RbNaTlBi (R3m)

The starting structure is a calculated one from the Alexandria database (agm005191984).

r2SCAN: meta-GGA DFT (VASP), gave the structure
HSE06: hybrid DFT (VASP), relaxed for itself
PBEsol: plane-wave DFT (GPAW), relaxed for itself
MACE-MPA-0: machine-learned potential, relaxed for itself

Computing times, on virtual CPUs of a shared AMD EPYC server
Method | k-points | One run
r2SCAN (VASP) | 6×6×6 | not given
r2SCAN (GPAW) | 6×6×6 | 2.5 min on 4 CPUs
PBEsol (GPAW) | 6×6×6 | 70 s on 2 CPUs
TM (VASP) | 6×6×6 | not given
SCAN (VASP) | 6×6×6 | not given
HSE06 (VASP) | 3×3×3 | not given
MACE-MPA-0 | n/a | under 1 s on 1 CPU
One run is the wall time to compute the 4-atom cell from scratch, at fixed geometry with those k-points, plus any analysis of its bands, orbitals and charges, which differs between methods. Semilocal runs correct the energies, forces and stresses of HSE06 (VASP) for a coarse k-mesh, and a single run's time leaves them out.

Spin-orbit coupling is left out of the properties listed below, though the crystal holds Bi and Tl. The HSE06 k-mesh is coarse, which can put its gap about 0.05 eV off.

The crystal is trigonal, R3m (No. 160, hexagonal axes), with a = 5.308 Å, c = 19.201 Å. Its sites are Na 3a (0, 0, 0.4747); Rb 3a (0, 0, 0.9994); Tl 3a (0, 0, 0.2126); Bi 3a (0, 0, 0.7956).

Property | r2SCAN | HSE06 | PBEsol | MACE-MPA-0
Band gap (eV) | 0.62 | 0.71 | 0.39 | n/a
Formation energy (eV/atom) | −0.387 | −0.321 | −0.265 | −0.289
Volume per atom (Å³) | 39.05 | 39.94 | 37.78 | 42.08
Bulk modulus (GPa) | n/a | n/a | 14 | 10
Harmonic-mean electron mass (m_e) | 0.304 | n/a | 0.291 | n/a
Harmonic-mean hole mass (m_e) | 0.43 | n/a | 0.37 | n/a
Shear modulus (GPa) | n/a | n/a | 8 | 6
Debye temperature from elasticity (K) | n/a | n/a | 115 | 103
Highest TO phonon at Γ (cm⁻¹) | n/a | n/a | 191 | 164

In r2SCAN the gap is indirect; the valence edge is mainly Bi p.

At 0 K, PBEsol finds no imaginary vibration at the zone centre.